Hexagonal ErFe4C from first principles

The starting structure is that of ErCo4B (P6/mmm), with Co replaced by Fe, and B replaced by C.

VASP relaxed the atoms and the lattice in PBE, with PBE PAW potentials (C, Fe_pv, Er_3), a 520 eV cutoff, Gaussian smearing of 0.1 eV and 6×6×4 k-points along the computed cell's own vectors. The spins are collinear and spin–orbit coupling is left out, so no moment has an orbital part. An atom's moment is the part within a sphere round it, so the atoms' moments needn't add up to the cell's. In a test, such moments on V to Ni lay typically 0.2 to 0.4 μB from measured ordered moments. In a test, a search of spin orders like the one below ended with antiparallel spins for three in four known antiferromagnets, and with parallel ones for seven in eight ferromagnets.

Computing times, on virtual CPUs of a shared Intel Xeon server
Method | k-points | Work | Runs | Total CPU time
PBE (VASP) | 6×6×4 | 1 cell of 12 atoms, relaxed | 7 | 40 h
A total includes any relaxation, mostly from another method's geometry, and further runs for band edges, spin states, other properties or references, whose cells and meshes can differ.

The 4f electrons of Er are frozen in the core, as in Er³⁺, so no computed moment includes theirs. By Hund's rules the free ion has 9 μB, from spin and orbit together, and a crystal's field can lower that. The PBE formation energy is against the pure elements, each relaxed by the same method, and has no fitted corrections. In a test on known compounds, such values lay typically 0.05 eV per atom from measured enthalpies, and over 0.18 in one case of ten. It doesn't show whether the crystal is stable against other compounds.

The crystal is hexagonal, P6/mmm (No. 191), with a = 5.040 Å, c = 6.757 Å. These and the sites are of the conventional cell, and the computed one has 12 atoms.

Element | Site | Position | Spin moment in PBE, without the 4f electrons of Er (μB)
C | 2d | 1/3, 2/3, 1/2 | −0.07
Fe | 2c | 1/3, 2/3, 0 | 2.53
Fe | 6i | 0, 1/2, 0.2986 | 1.60
Er | 1a | 0, 0, 0 | −0.35
Er | 1b | 0, 0, 1/2 | −0.37

Net spin moment of the 12-atom cell, without the 4f electrons of Er: PBE gives 13.63 μB
Formation energy: PBE gives −0.134 eV/atom
Volume: PBE gives 12.39 Å³ per atom

In PBE the state given has antiparallel spins that don't cancel, and no gap or one of under 0.1 eV. Its spins started with sizes of 3 μB on Fe. The crystal was first relaxed from a start with parallel spins, and two other patterns of signs were then tried at that geometry. The first state is the one given. The nearest other had antiparallel spins that cancel, and lay 11 meV per atom of Fe above it. An order that wasn't tried may lie lower. The relaxation kept the symmetry of the atoms and their starting spins. Any distortions of under 0.02 Å were then averaged out.